Computed properties of WMo2N3 (C2/m)

The starting structure is that of MoN (P6_3/mmc), with 1/3 of the Mo replaced by W in one ordered arrangement.

We optimised the atoms and lattice with plane-wave PBEsol, keeping the symmetry. For comparison we relaxed it with the machine-learned potential SevenNet-0.

Computing times, on virtual CPUs of a shared Intel Xeon (Granite Rapids) server
Method | k-points | One run
PBEsol | 12×6×12 | 3.1 min on 4 CPUs
r2SCAN | 12×6×12 | 4.7 min on 2 CPUs
SevenNet-0 | n/a | under 1 s on 1 CPU
One run is the wall time to compute the 12-atom cell from scratch, at fixed geometry with those k-points, plus any analysis of its bands, orbitals and charges, which differs between methods.

A machine-learned potential finds that this structure, once disturbed, distorts and gains at least 9 meV per atom. The density of states is a broadened average over interpolated bands, and can be 20% or more from the value at the Fermi level itself.

Property | PBEsol | SevenNet-0
Formation energy (eV/atom) | −0.533 | −0.406
Volume per atom (Å³) | 9.83 | 10.27
Bulk modulus (GPa) | 392 | 364
Density of states within 0.4 eV of E_F (states/eV per atom) | 0.45 | n/a
Shear modulus (GPa) | 244 | 135
Highest phonon at Γ (cm⁻¹) | 632 | 705

It has no band gap in PBEsol, and the states at the Fermi level are mainly Mo d and W d.

At 0 K, PBEsol finds no imaginary vibration at the zone centre, though SevenNet-0 finds it unstable, with imaginary vibration in a supercell of 24 atoms (down to 103i cm⁻¹).

The crystal is monoclinic (C2/m). Its primitive cell in extended XYZ format, in Å:
12
Lattice="0 2.8258 0 5.6758 0 0.0008 -0.0023 -1.4129 -7.3568" pbc="T T T"
N 1.419 1.413 -5.714
N 4.237 1.413 -4.085
N 1.418 1.413 -0.829
N 4.255 0 -6.527
N 1.436 0 -3.271
N 4.254 0 -1.642
Mo -0.001 0 -4.905
Mo 0 0 0
Mo 2.838 0 0
Mo 5.674 1.413 -2.451
W 2.837 0 -4.916
W 2.837 1.413 -2.44